Computed properties of Bi3SbSi2O10 (P1)

Bi3SbSi2O10 was modelled from Bi2SiO5 (Cmc21) by replacing 25% of the Bi by Sb in an ordered pattern.

Structure relaxed by PBEsol in our DFT code. Also run on that structure: G0W0@PBEsol (VASP). Relaxed separately: the machine-learned potential MACE-MPA-0+D3(BJ).

Computing times, on virtual CPUs of a shared AMD EPYC server
Method | k-points | One run
PBEsol (our DFT code) | 5×5×5 | 1.9 min on 1 CPU
r2SCAN (our DFT code) | 5×5×5 | 86 s on 1 CPU
HSE06 (our DFT code) | 3×3×3 | 97 s on 1 CPU
G0W0@PBEsol (VASP) | 2×2×2 | not given
evGW0@r2SCAN (VASP) | 2×2×2 | not given
MACE-MPA-0+D3(BJ) | n/a | under 1 s on 1 CPU
One run is the wall time to compute the 16-atom cell from scratch, at fixed geometry with those k-points, plus any analysis of its bands, orbitals and charges, which differs between methods.

The G0W0@PBEsol gap is rough, as its basis and k-mesh aren't fully converged. Spin-orbit coupling is left out of the properties listed below, though the crystal holds Bi and Sb.

Triclinic, P1 (No. 1), with a = 5.320 Å, b = 5.446 Å, c = 8.054 Å, α = 109.5°, β = 90.0°, γ = 90.1°
O (0.288, 0.464, 0.991), (0.783, 0.530, 0.996), (0.579, 0.262, 0.183), (0.082, 0.741, 0.819), (0.585, 0.076, 0.816), (0.086, 0.913, 0.185), (0.781, 0.729, 0.502), (0.262, 0.268, 0.496), (0.771, 0.239, 0.496), (0.273, 0.765, 0.502)
Si (0.558, 0.318, 0.999), (0.058, 0.676, 0.001)
Sb (0.992, 0.399, 0.349)
Bi (0.498, 0.616, 0.673), (0.001, 0.056, 0.671), (0.488, 0.949, 0.321)

Property | PBEsol | G0W0@PBEsol | MACE-MPA-0+D3(BJ)
Band gap (eV) | 2.59 | 3.78 | n/a
Formation energy (eV/atom) | −1.892 | n/a | −2.093
Volume per atom (Å³) | 13.74 | n/a | 13.97
Long-wavelength refractive index | 2.23 | n/a | n/a

In PBEsol the gap is nearly direct; the valence edge is mainly O p and Sb s. The self-consistent evGW0@r2SCAN in the program VASP gives a band gap of 4.05 eV.

At 0 K, PBEsol finds it unstable against strain, though r2SCAN in our DFT code finds no imaginary vibration at the zone centre.